Crystal record: In4Ga4P2Sb3As3 (C2)

This crystal was modelled from In2Ga2PAs3 (Pmm2; itself made from InGaAs2 by substitution) by replacing 50% of the As by Sb in an ordered pattern.

We optimised the atoms and lattice with plane-wave PBE in VASP, keeping the symmetry. We then ran LAK (VASP) on the result. For comparison we relaxed it with the machine-learned potential PET-OMat-S.

Computing times, on virtual CPUs of a shared server
Method | k-points | One run
PBE (VASP) | 5×5×5 | 2.9 min on 12 CPUs
LAK (VASP) | 5×5×5 | 7.2 min on 16 CPUs
PET-OMat-S | n/a | under 1 s on 1 CPU
One run is the wall time to compute the 16-atom cell from scratch, at fixed geometry with those k-points, plus any analysis of its bands, orbitals and charges, which differs between methods.

The formation energy's elemental references include orthorhombic P.

The crystal is monoclinic, C2 (No. 5), with a = 8.563 Å, b = 24.415 Å, c = 6.068 Å, β = 134.8°. Its sites are P 2b (0, 0.8064, 1/2), 2b (0, 0.3097, 1/2); Ga 4c (0.259, 0.2561, 0.526), 4c (0.232, 0.4977, 0.486); Sb 2b (0, 0.0583, 1/2), 2a (0, 0.1979, 0), 2a (0, 0.9364, 0); As 2b (0, 0.5577, 1/2), 2a (0, 0.6956, 0), 2a (0, 0.4394, 0); In 4c (0.267, 0.1272, 0.021), 4c (0.241, 0.3683, 0.009).

At 0 K, PET-OMat-S finds no imaginary vibration in a supercell of 64 atoms. Its PBE energy of mixing from In2Ga2PAs3 and In2Ga2PSb3 in the Pmm2 structure is +10 meV/atom.

Method | Band gap (eV) | Formation energy (eV/atom) | Volume per atom (Å³) | Bulk modulus (GPa)
PBE | 0.00 | −0.194 | 28.11 | n/a
PET-OMat-S | n/a | −0.186 | 28.14 | 50
LAK | 0.33 | n/a | n/a | n/a

It has no band gap in PBE.